Relaxed structures: YNiAl2

Films of YNiAl2 with (100) faces were cut to different thicknesses. Each has the bulk's composition, and bare surfaces. Indices refer to the conventional cell of the ordered crystal (Cmmm). The in-plane lattice was held at the bulk's, and all atoms relaxed.

YNiAl2 (Cmmm), relaxed in PBEsol:
{"group": "Cmmm", "cell": {"a": 4.161, "b": 17.567, "c": 3.948}, "sites": [["Al", "2a", 0, 0, 0], ["Al", "2c", 0, 0.5, 0.5], ["Al", "4j", 0, 0.2079, 0.5], ["Ni", "4j", 0, 0.0743, 0.5], ["Y", "4i", 0, 0.3589, 0]]}

The (100) surface of YNiAl2 (Cmmm), 4.2 Å film, relaxed in r2SCAN:
16
Lattice="17.6199 0 0 0 3.9946 0 0 0 15.0807" pbc="T T F"
Al 0 1.997 6.253
Al 5.159 1.997 6.446
Al 12.461 1.997 6.446
Y 2.55 0 6.643
Y 15.07 0 6.643
Al 8.81 0 6.674
Ni 7.487 1.997 6.892
Ni 10.133 1.997 6.892
Ni 1.323 1.997 8.188
Ni 16.297 1.997 8.188
Al 0 0 8.407
Y 6.26 0 8.438
Y 11.36 0 8.438
Al 3.651 1.997 8.635
Al 13.969 1.997 8.635
Al 8.81 1.997 8.827

The (100) surface of YNiAl2 (Cmmm), 4.2 Å film, relaxed in PBEsol:
16
Lattice="17.5672 0 0 0 3.9484 0 0 0 15.0807" pbc="T T F"
Al 0 1.974 6.212
Al 5.143 1.974 6.442
Al 12.425 1.974 6.442
Y 2.533 0 6.641
Al 8.784 0 6.642
Y 15.034 0 6.641
Ni 7.462 1.974 6.918
Ni 10.106 1.974 6.918
Ni 1.322 1.974 8.163
Ni 16.245 1.974 8.163
Al 0 0 8.439
Y 6.251 0 8.44
Y 11.316 0 8.44
Al 3.641 1.974 8.639
Al 13.926 1.974 8.639
Al 8.784 1.974 8.869

The (100) surface of YNiAl2 (Cmmm), 6.2 Å film, relaxed in r2SCAN:
24
Lattice="17.6199 0 0 0 3.9946 0 0 0 17.1614" pbc="T T F"
Al 5.119 1.997 6.381
Al 12.501 1.997 6.381
Al 8.81 0 6.516
Y 2.47 0 6.625
Y 15.15 0 6.625
Al 0 1.997 6.565
Ni 7.497 1.997 6.655
Ni 10.123 1.997 6.655
Al 0 0 8.581
Y 6.273 0 8.581
Y 11.347 0 8.581
Ni 1.359 1.997 8.581
Al 3.709 1.997 8.581
Al 8.81 1.997 8.581
Al 13.911 1.997 8.581
Ni 16.261 1.997 8.581
Y 2.47 0 10.537
Y 15.15 0 10.537
Ni 7.497 1.997 10.507
Ni 10.123 1.997 10.507
Al 8.81 0 10.645
Al 0 1.997 10.596
Al 5.119 1.997 10.781
Al 12.501 1.997 10.781

The (100) surface of YNiAl2 (Cmmm), 6.2 Å film, relaxed in PBEsol:
24
Lattice="17.5672 0 0 0 3.9484 0 0 0 17.1614" pbc="T T F"
Al 5.097 1.974 6.375
Al 12.47 1.974 6.375
Al 8.784 0 6.475
Al 0 1.974 6.55
Y 2.459 0 6.646
Y 15.109 0 6.646
Ni 7.463 1.974 6.671
Ni 10.104 1.974 6.671
Al 0 0 8.581
Y 6.259 0 8.581
Y 11.308 0 8.581
Ni 1.359 1.974 8.581
Al 3.71 1.974 8.581
Al 8.784 1.974 8.581
Al 13.857 1.974 8.581
Ni 16.209 1.974 8.581
Y 2.459 0 10.516
Y 15.109 0 10.516
Ni 7.463 1.974 10.49
Ni 10.104 1.974 10.49
Al 0 1.974 10.612
Al 8.784 0 10.686
Al 5.097 1.974 10.787
Al 12.47 1.974 10.787

The (100) surface of YNiAl2 (Cmmm), 8.3 Å film, relaxed in r2SCAN:
32
Lattice="17.6199 0 0 0 3.9946 0 0 0 19.2422" pbc="T T F"
Al 5.154 1.997 6.343
Al 12.466 1.997 6.343
Al 0 1.997 6.475
Y 2.48 0 6.573
Al 8.81 0 6.58
Y 15.14 0 6.573
Ni 7.506 1.997 6.778
Ni 10.114 1.997 6.778
Al 0 0 8.526
Ni 1.346 1.997 8.495
Al 3.701 1.997 8.535
Al 13.919 1.997 8.535
Ni 16.274 1.997 8.495
Y 6.275 0 8.555
Y 11.345 0 8.555
Al 8.81 1.997 8.758
Al 0 1.997 10.484
Y 2.535 0 10.687
Al 8.81 0 10.716
Y 15.085 0 10.687
Al 5.109 1.997 10.707
Ni 7.464 1.997 10.747
Ni 10.156 1.997 10.747
Al 12.511 1.997 10.707
Ni 1.304 1.997 12.465
Ni 16.316 1.997 12.465
Al 0 0 12.662
Y 6.33 0 12.669
Y 11.29 0 12.669
Al 8.81 1.997 12.768
Al 3.656 1.997 12.899
Al 13.964 1.997 12.899

The (100) surface of YNiAl2 (Cmmm), 8.3 Å film, relaxed in PBEsol:
32
Lattice="17.5672 0 0 0 3.9484 0 0 0 19.2422" pbc="T T F"
Al 5.136 1.974 6.34
Al 12.431 1.974 6.34
Al 0 1.974 6.433
Y 2.476 0 6.583
Al 8.784 0 6.559
Y 15.091 0 6.583
Ni 7.472 1.974 6.802
Ni 10.096 1.974 6.802
Al 0 0 8.514
Y 6.266 0 8.55
Y 11.301 0 8.55
Ni 1.346 1.974 8.469
Al 3.697 1.974 8.539
Al 13.87 1.974 8.539
Ni 16.221 1.974 8.469
Al 8.784 1.974 8.774
Al 0 1.974 10.469
Y 2.517 0 10.693
Al 8.784 0 10.728
Y 15.05 0 10.693
Al 5.087 1.974 10.704
Al 12.481 1.974 10.704
Ni 7.437 1.974 10.773
Ni 10.13 1.974 10.773
Ni 1.312 1.974 12.44
Ni 16.255 1.974 12.44
Al 0 0 12.683
Y 6.308 0 12.659
Y 11.259 0 12.659
Al 8.784 1.974 12.81
Al 3.648 1.974 12.902
Al 13.92 1.974 12.902

The (100) surface of YNiAl2 (Cmmm), 10.4 Å film, relaxed in r2SCAN:
40
Lattice="17.6199 0 0 0 3.9946 0 0 0 21.3229" pbc="T T F"
Al 5.116 1.997 6.318
Al 12.504 1.997 6.318
Al 8.81 0 6.496
Al 0 1.997 6.522
Y 2.433 0 6.559
Y 15.187 0 6.559
Ni 7.485 1.997 6.696
Ni 10.135 1.997 6.696
Y 6.277 0 8.514
Y 11.343 0 8.514
Al 3.681 1.997 8.521
Al 13.938 1.997 8.521
Al 0 0 8.6
Ni 1.327 1.997 8.579
Ni 16.293 1.997 8.579
Al 8.81 1.997 8.651
Y 2.514 0 10.661
Al 8.81 0 10.661
Y 15.106 0 10.661
Al 0 1.997 10.661
Al 5.133 1.997 10.661
Ni 7.493 1.997 10.661
Ni 10.127 1.997 10.661
Al 12.487 1.997 10.661
Al 0 0 12.723
Ni 1.327 1.997 12.744
Al 8.81 1.997 12.671
Ni 16.293 1.997 12.744
Y 6.277 0 12.809
Y 11.343 0 12.809
Al 3.681 1.997 12.802
Al 13.938 1.997 12.802
Ni 7.485 1.997 14.627
Ni 10.135 1.997 14.627
Y 2.433 0 14.764
Al 8.81 0 14.827
Y 15.187 0 14.764
Al 0 1.997 14.8
Al 5.116 1.997 15.005
Al 12.504 1.997 15.005

The (100) surface of YNiAl2 (Cmmm), 10.4 Å film, relaxed in PBEsol:
40
Lattice="17.5672 0 0 0 3.9484 0 0 0 21.3229" pbc="T T F"
Al 5.097 1.974 6.325
Al 12.47 1.974 6.325
Al 8.784 0 6.473
Al 0 1.974 6.503
Y 2.427 0 6.59
Y 15.141 0 6.59
Ni 7.453 1.974 6.714
Ni 10.114 1.974 6.714
Y 6.268 0 8.512
Y 11.299 0 8.512
Al 3.679 1.974 8.532
Al 13.889 1.974 8.532
Al 0 0 8.617
Ni 1.327 1.974 8.572
Ni 16.241 1.974 8.572
Al 8.784 1.974 8.66
Y 2.505 0 10.661
Al 8.784 0 10.661
Y 15.062 0 10.661
Al 0 1.974 10.661
Al 5.121 1.974 10.661
Ni 7.463 1.974 10.661
Ni 10.104 1.974 10.661
Al 12.446 1.974 10.661
Al 0 0 12.706
Al 8.784 1.974 12.663
Y 6.268 0 12.811
Y 11.299 0 12.811
Ni 1.327 1.974 12.751
Al 3.679 1.974 12.79
Al 13.889 1.974 12.79
Ni 16.241 1.974 12.751
Ni 7.453 1.974 14.609
Ni 10.114 1.974 14.609
Y 2.427 0 14.733
Y 15.141 0 14.733
Al 0 1.974 14.82
Al 8.784 0 14.85
Al 5.097 1.974 14.998
Al 12.47 1.974 14.998
